Relaxed structures: Cu2Co2AsSb

A uniaxial stress strained Cu2Co2AsSb along [110]. Positive strain is tensile. The atoms and the rest of the lattice relaxed, so that the only stress is the imposed one.

Cu2Co2AsSb (P4mm), -0.75% uniaxial strain along [110], spin-polarized, relaxed in PBE (VASP):
{"group": "Cmm2", "cell": {"a": 5.425, "b": 5.473, "c": 5.87}, "sites": [["As", "2a", 0, 0, 0.2586], ["Co", "4c", 0.25, 0.25, 0.0128], ["Cu", "2a", 0, 0, 0.6972], ["Cu", "2b", 0, 0.5, 0.2927], ["Sb", "2b", 0, 0.5, 0.726]]}

Cu2Co2AsSb (P4mm), +0.75% uniaxial strain along [110], spin-polarized, relaxed in PBE (VASP):
{"group": "Cmm2", "cell": {"a": 5.458, "b": 5.507, "c": 5.837}, "sites": [["As", "2a", 0, 0, 0.7421], ["Co", "4c", 0.25, 0.25, 0.9871], ["Cu", "2a", 0, 0, 0.3019], ["Cu", "2b", 0, 0.5, 0.7085], ["Sb", "2b", 0, 0.5, 0.2732]]}

Cu2Co2AsSb (P4mm), +1.5% uniaxial strain along [110], spin-polarized, relaxed in PBE (VASP):
{"group": "Cmm2", "cell": {"a": 5.45, "b": 5.548, "c": 5.821}, "sites": [["As", "2a", 0, 0, 0.7426], ["Co", "4c", 0.25, 0.25, 0.987], ["Cu", "2a", 0, 0, 0.3014], ["Cu", "2b", 0, 0.5, 0.7091], ["Sb", "2b", 0, 0.5, 0.2728]]}

Cu2Co2AsSb (P4mm), +1.5% uniaxial strain along [110], other dimensions held, spin-polarized, relaxed in PBE (VASP):
{"group": "Cmm2", "cell": {"a": 5.466, "b": 5.548, "c": 5.853}, "sites": [["As", "2a", 0, 0, 0.7435], ["Co", "4c", 0.25, 0.25, 0.9871], ["Cu", "2a", 0, 0, 0.3009], ["Cu", "2b", 0, 0.5, 0.7089], ["Sb", "2b", 0, 0.5, 0.2725]]}
